Relaxed structures: RhGa

In RhGa, every Ga atom was replaced by Al, Y or In. Each began in the structure of RhGa, and the atoms and the lattice relaxed within its symmetry.

RhGa (Pm-3m), relaxed in PBEsol (VASP):
{"group": "Pm-3m", "cell": {"a": 2.995}, "sites": [["Ga", "1a", 0, 0, 0], ["Rh", "1b", 0.5, 0.5, 0.5]]}

RhGa (Pm-3m), relaxed in r2SCAN+SOC (VASP):
{"group": "Pm-3m", "cell": {"a": 3.006}, "sites": [["Ga", "1a", 0, 0, 0], ["Rh", "1b", 0.5, 0.5, 0.5]]}

RhAl (Pm-3m), relaxed in r2SCAN+SOC (VASP):
{"group": "Pm-3m", "cell": {"a": 2.978}, "sites": [["Al", "1a", 0, 0, 0], ["Rh", "1b", 0.5, 0.5, 0.5]]}

RhY (Pm-3m), relaxed in r2SCAN+SOC (VASP):
{"group": "Pm-3m", "cell": {"a": 3.419}, "sites": [["Rh", "1b", 0.5, 0.5, 0.5], ["Y", "1a", 0, 0, 0]]}

RhAl (Pm-3m), held on the lattice of RhGa, relaxed in PBEsol (VASP):
{"group": "Pm-3m", "cell": {"a": 2.995}, "sites": [["Al", "1a", 0, 0, 0], ["Rh", "1b", 0.5, 0.5, 0.5]]}

RhAl (Pm-3m), held on the lattice of RhGa, relaxed in LDA (GPAW):
{"group": "Pm-3m", "cell": {"a": 2.977}, "sites": [["Al", "1a", 0, 0, 0], ["Rh", "1b", 0.5, 0.5, 0.5]]}

RhAl (Pm-3m), held on the lattice of RhGa, relaxed in r2SCAN+SOC (VASP):
{"group": "Pm-3m", "cell": {"a": 3.006}, "sites": [["Al", "1a", 0, 0, 0], ["Rh", "1b", 0.5, 0.5, 0.5]]}

RhAl (Pm-3m), held on the lattice of RhGa, relaxed in optB88-vdW (CP2K):
{"group": "Pm-3m", "cell": {"a": 3.051}, "sites": [["Al", "1a", 0, 0, 0], ["Rh", "1b", 0.5, 0.5, 0.5]]}
